Trigonal Zn5HgSe4Te2 from first principles

Zn5HgSe4Te2 was modelled from Cd3Se2Te (P31m; itself made from CdSe by substitution) by replacing Cd by Hg, then replacing 83.3% of the Hg by Zn in an ordered pattern.

Structure relaxed by r2SCAN in the program VASP. Also run on that structure: the hybrid HSE06 (VASP). Relaxed separately: PBEsol (VASP) and the machine-learned potential MACE-MPA-0.

Computing times, on virtual CPUs of a shared Intel Xeon server
Method | k-points | One run
r2SCAN (VASP) | 4×4×4 | not given
r2SCAN (GPAW) | 4×4×4 | 7.4 min on 2 CPUs
PBEsol (VASP) | 4×4×4 | not given
HSE06 (VASP) | 2×2×2 | not given
MACE-MPA-0 | n/a | under 1 s on 1 CPU
One run is the wall time to compute the 12-atom cell from scratch, at fixed geometry with those k-points, plus any analysis of its bands, orbitals and charges, which differs between methods.

Spin-orbit coupling is left out of the properties listed below, though the crystal holds Hg and Te.

The crystal is trigonal (P31m). Its primitive cell in extended XYZ format, in Å:
12
Lattice="7.2044 0 0 -3.6022 6.2392 0 0 0 6.8541" pbc="T T T"
Se 2.518 0 2.526
Se 2.343 4.059 2.526
Se 0 0 6.187
Se -1.259 2.181 2.526
Zn 0 4.159 3.312
Zn 2.33 0 0.073
Zn 3.602 2.08 3.312
Zn 2.437 4.221 0.073
Zn -1.165 2.018 0.073
Hg 0 0 3.505
Te 0 4.159 5.954
Te 3.602 2.08 5.954

Hg has 4 Se at 2.68 to 2.70 Å.

At 0 K, MACE-MPA-0 finds no imaginary vibration in a supercell of 24 atoms.

Property | r2SCAN | HSE06 | PBEsol | MACE-MPA-0
Band gap (eV) | 0.98 | 1.52 | 0.51 | n/a
Formation energy (eV/atom) | −0.640 | n/a | −0.487 | −0.554
Volume per atom (Å³) | 25.67 | n/a | 25.19 | 26.71
Harmonic-mean electron mass (m_e) | 0.103 | n/a | 0.062 | n/a
Harmonic-mean hole mass (m_e) | 0.26 | n/a | 0.18 | n/a

In r2SCAN the gap is direct; the valence edge is mainly Se p and Te p; the conduction edge is mainly Zn s, Se s and Hg s.